Relaxed structures: Cs2KAc3Te6

In Cs2KAc3Te6, every Ac atom was replaced by Sc or La. Each began in the structure of Cs2KAc3Te6, and the atoms and the lattice relaxed within its symmetry.

Cs2KAc3Te6 (C2/m), relaxed in r2SCAN+D3(BJ):
{"group": "C2/m", "cell": {"a": 8.427, "b": 14.593, "c": 9.118, "beta": 107.95}, "sites": [["Ac", "2d", 0, 0.5, 0.5], ["Ac", "4h", 0, 0.1675, 0.5], ["Cs", "4g", 0, 0.3338, 0], ["K", "2a", 0, 0, 0], ["Te", "4i", 0.2314, 0, 0.7099], ["Te", "8j", 0.2396, 0.3359, 0.7107]]}

Cs2KSc3Te6 (C2/m), relaxed in PBEsol:
{"group": "C2/m", "cell": {"a": 7.394, "b": 12.803, "c": 8.87, "beta": 106.11}, "sites": [["Cs", "4g", 0, 0.3334, 0], ["K", "2a", 0, 0, 0], ["Sc", "2d", 0, 0.5, 0.5], ["Sc", "4h", 0, 0.1676, 0.5], ["Te", "4i", 0.2237, 0, 0.6873], ["Te", "8j", 0.2315, 0.3359, 0.6869]]}

Cs2KLa3Te6 (C2/m), relaxed in PBEsol:
{"group": "C2/m", "cell": {"a": 8.103, "b": 14.033, "c": 8.986, "beta": 107.51}, "sites": [["Cs", "4g", 0, 0.3338, 0], ["K", "2a", 0, 0, 0], ["La", "2d", 0, 0.5, 0.5], ["La", "4h", 0, 0.1675, 0.5], ["Te", "4i", 0.2296, 0, 0.7023], ["Te", "8j", 0.2368, 0.3355, 0.7034]]}

Cs2KLa3Te6 (C2/m), relaxed in r2SCAN+D3(BJ):
{"group": "C2/m", "cell": {"a": 8.186, "b": 14.175, "c": 9.064, "beta": 107.53}, "sites": [["Cs", "4g", 0, 0.3337, 0], ["K", "2a", 0, 0, 0], ["La", "2d", 0, 0.5, 0.5], ["La", "4h", 0, 0.1675, 0.5], ["Te", "4i", 0.2291, 0, 0.7036], ["Te", "8j", 0.2375, 0.336, 0.7043]]}

Cs2KLa3Te6 (C2/m), held on the lattice of Cs2KAc3Te6, relaxed in r2SCAN:
{"group": "C2/m", "cell": {"a": 8.48, "b": 14.685, "c": 9.191, "beta": 107.91}, "sites": [["Cs", "4g", 0, 0.3334, 0], ["K", "2a", 0, 0, 0], ["La", "2d", 0, 0.5, 0.5], ["La", "4h", 0, 0.1667, 0.5], ["Te", "4i", 0.2277, 0, 0.6967], ["Te", "8j", 0.2343, 0.3355, 0.6961]]}

Cs2KLa3Te6 (C2/m), held on the lattice of Cs2KAc3Te6, relaxed in PBEsol:
{"group": "C2/m", "cell": {"a": 8.342, "b": 14.447, "c": 9.047, "beta": 107.92}, "sites": [["Cs", "4g", 0, 0.3335, 0], ["K", "2a", 0, 0, 0], ["La", "2d", 0, 0.5, 0.5], ["La", "4h", 0, 0.167, 0.5], ["Te", "4i", 0.2284, 0, 0.6965], ["Te", "8j", 0.2341, 0.3352, 0.6967]]}
